Computed properties of MoIr7 (Fm-3m)

MoIr7 was derived from VIr7 (Fm-3m) by replacing V by Mo.

Method
The geometry is from r2SCAN (our DFT code, 500 eV cutoff) under symmetry constraints. Values from the hybrid HSE06 (our DFT code) and PBEsol (our DFT code) follow a separate relaxation.

Computing times, on virtual CPUs of a shared AMD EPYC server
Method | k-points | One run
r2SCAN (our DFT code) | 8×8×8 | 28 s on 1 CPU
PBEsol (our DFT code) | 8×8×8 | 16 s on 1 CPU
rSCAN (VASP) | 8×8×8 | not given
HSE06 (our DFT code) | 7×7×7 | 30 s on 8 CPUs
HSEsol (our DFT code) | 7×7×7 | 34 s on 6 CPUs
PBEsol+DMFT (w2dynamics) | 14×14×14 | not given
One run is the wall time to compute the 8-atom cell from scratch, at fixed geometry with those k-points, plus any analysis of its bands, orbitals and charges, which differs between methods. DMFT's k-points and times are for primitive cells, which can have fewer atoms, and one run covers its bands and all the iterations of its loop.

The resistivity is only the part that phonons cause in a perfect, ordered crystal, by the Boltzmann equation with harmonic phonons and no thermal expansion. In tests, half of 74 compounds measured 1.1 to 2 times r2SCAN's value, or 1.2 to 2.1 times PBEsol's, in part from their defects. A quarter measured more, carbides often several times as much, and a few about a third less than was computed. Spin-orbit coupling is left out, and can matter with Ir: in tests with Ta, W, Re, Ir and Pt, leaving it out put the resistivity 4 to 36% low. HSE06 tends to make a metal's bands too wide and its moments too large, so a GGA is often nearer to measurement. The density of states is a broadened average over interpolated bands, and can be 20% or more from the value at the Fermi level itself.

Structure
The crystal is cubic, Fm-3m (No. 225), with a = 7.707 Å. Its sites are Mo 4a (0, 0, 0); Ir 4b (0, 0, 1/2), 24d (0, 1/4, 1/4).

Properties
Property | r2SCAN | HSE06 | PBEsol
Formation energy (eV/atom) | −0.129 | −0.145 | −0.129
Volume per atom (Å³) | 14.31 | 14.08 | 14.14
Resistivity from phonons at 300 K (mean over directions), in μΩ cm | 7.90 | n/a | 7.24
Bulk modulus (GPa) | n/a | 390 | 378
Density of states at E_F (states/eV per atom) | 0.77 | 0.58 | 0.81

It has no band gap in r2SCAN, and the states at the Fermi level are mainly Ir d. It has none in HSE06 or HSEsol either. The tight-binding model GFN1-xTB disagrees on the volume per atom, giving 15.74 Å³. Dynamical mean-field theory (PBEsol+DMFT in w2dynamics; U = 3.2 eV and J = 0.53 eV on Mo d) describes the paramagnet at 600 K. Such results depend on U and J. The paramagnet is a Fermi liquid. It has a mass enhancement of 1.0 and no large unscreened d moment.

Stability
At 0 K, r2SCAN finds no imaginary vibration in a supercell of 64 atoms.